Trigonal Ta4NbVC2N4 from first principles

Ta4NbVC2N4 was modelled from Ta2NbCN2 (P3m1; itself made from TaN by substitution) by replacing 50% of the Nb by V in an ordered pattern. Its cell repeats the parent's along one axis only, so it is a superlattice, whose gap and energy can be far from those of a well-mixed alloy.

GPAW relaxed the cell in PBE, with GPAW's PBE PAW data sets, plane waves to 850 eV, Gaussian smearing of 0.1 eV. A copy was also relaxed with the machine-learned potential MACE-MPA-0.

Computing times, on virtual CPUs of a shared server
Method | k-points | One run
PBE (GPAW) | 13×13×2 | 3.2 min on 8 CPUs
SCAN (VASP) | 13×13×2 | not given
MACE-MPA-0 | n/a | under 1 s on 1 CPU
One run is the wall time to compute the 12-atom cell from scratch, at fixed geometry with those k-points, plus any analysis of its bands, orbitals and charges, which differs between methods.

The density of states is a broadened average over interpolated bands, and can be 20% or more from the value at the Fermi level itself. The formation energy's elemental references include diamond-cubic C.

The crystal is trigonal (P3m1). Its primitive cell in POSCAR format:
Ta4NbVC2N4
1.0
2.9609 0 0
-1.4805 2.5642 0
0 0 17.0622
C N V Nb Ta
2 4 1 1 4
Direct
0 0 0.1738
0 0 0.6653
0 0 0.0021
0 0 0.4946
0 0 0.3293
0 0 0.8364
0.3333 0.6667 0.2489
0.3333 0.6667 0.7489
0.3333 0.6667 0.0895
0.3333 0.6667 0.5818
0.3333 0.6667 0.4108
0.3333 0.6667 0.9187

At 0 K, MACE-MPA-0 finds no imaginary vibration in a supercell of 48 atoms.

Property | Method and value
Formation energy (eV/atom) | PBE gives −0.834, MACE-MPA-0 gives −0.748
Volume per atom (Å³) | PBE gives 10.80, MACE-MPA-0 gives 10.74
Bulk modulus (GPa) | MACE-MPA-0 gives 320
Density of states within 0.4 eV of E_F (states/eV per atom) | PBE gives 0.43

It has no band gap in PBE, and the states at the Fermi level are mainly Ta d and V d.